Trigonal Mg3Co3MnO8 from first principles

The starting structure is that of Mg3Ni3MnO8 (R-3m), with Ni replaced by Co.

VASP relaxed the atoms and the lattice in PBE+U, with PBE PAW potentials (O, Mg, Mn_pv, Co), a 520 eV cutoff, Gaussian smearing of 0.05 eV, U = 3.9 eV on Mn d, U = 3.32 eV on Co d and 5×5×5 k-points along the computed cell's own vectors. r2SCAN was run once at that geometry, with no U, from the same starting spins. The spins are collinear and spin–orbit coupling is left out, so no moment has an orbital part. An atom's moment is the part within a sphere round it, so the atoms' moments needn't add up to the cell's. In a test, such moments on V to Ni lay typically 0.2 to 0.4 μB from measured ordered moments. In a test, a search of spin orders like the one below ended with antiparallel spins for three in four known antiferromagnets, and with parallel ones for seven in eight ferromagnets.

Computing times, on virtual CPUs of a shared Intel Xeon server
Method | k-points | Work | Runs | Total CPU time
PBE+U (VASP) | 5×5×5 | 1 cell of 15 atoms, relaxed | 11 | 4.3 h
r2SCAN (VASP) | 5×5×5 | 1 cell of 15 atoms, fixed geometry | 1 | 25 min
A total includes any relaxation, mostly from another method's geometry, and further runs for band edges, spin states, other properties or references, whose cells and meshes can differ.

The PBE+U formation energy is against the pure elements, each relaxed by the same method but with no U on Mn or Co. It includes the fitted corrections of Wang et al. (2021) that the Materials Project uses: −0.687 eV for each O, −1.668 eV for each Mn and −1.638 eV for each Co. In a test on known compounds, such values lay typically 0.05 eV per atom from measured enthalpies, and over 0.18 in one case of ten. It doesn't show whether the crystal is stable against other compounds.

The crystal is trigonal, R-3m (No. 166, hexagonal axes), with a = 5.997 Å, c = 14.762 Å. These and the sites are of the conventional cell, and the computed one has 15 atoms.

Element | Site | Position | Spin moment in PBE+U (μB) | Spin moment in r2SCAN (μB)
O | 6c | 0, 0, 0.2511 | 0.12 | 0.15
O | 18h | 0.1533, 0.3066, 0.0745 | 0.10 | 0.09
Mg | 9e | 0, 1/2, 0 | 0.01 | 0.01
Mn | 3a | 0, 0, 0 | −3.14 | −2.96
Co | 9d | 0, 1/2, 1/2 | 2.71 | 2.67

Net spin moment of the 15-atom cell: PBE+U gives 6.00 μB, r2SCAN gives 6.00 μB
Formation energy: PBE+U gives −2.136 eV/atom
Volume: PBE+U gives 10.22 Å³ per atom

In PBE+U the state given has antiparallel spins that don't cancel, and a gap at the computed k-points. Its spins started with sizes of 5 μB on Mn and 0.6 μB on Co. The crystal was first relaxed from a start with parallel spins, and two other patterns of signs were then tried at that geometry. The lower lay 4 meV per atom of Co or Mn below the first state, so it was relaxed in its turn and is the one given. The first had parallel spins, with a net moment of 12.00 μB for this cell. So small a difference leaves the true order open. The relaxation kept the symmetry of the atoms and their starting spins. Any distortions of under 0.02 Å were then averaged out.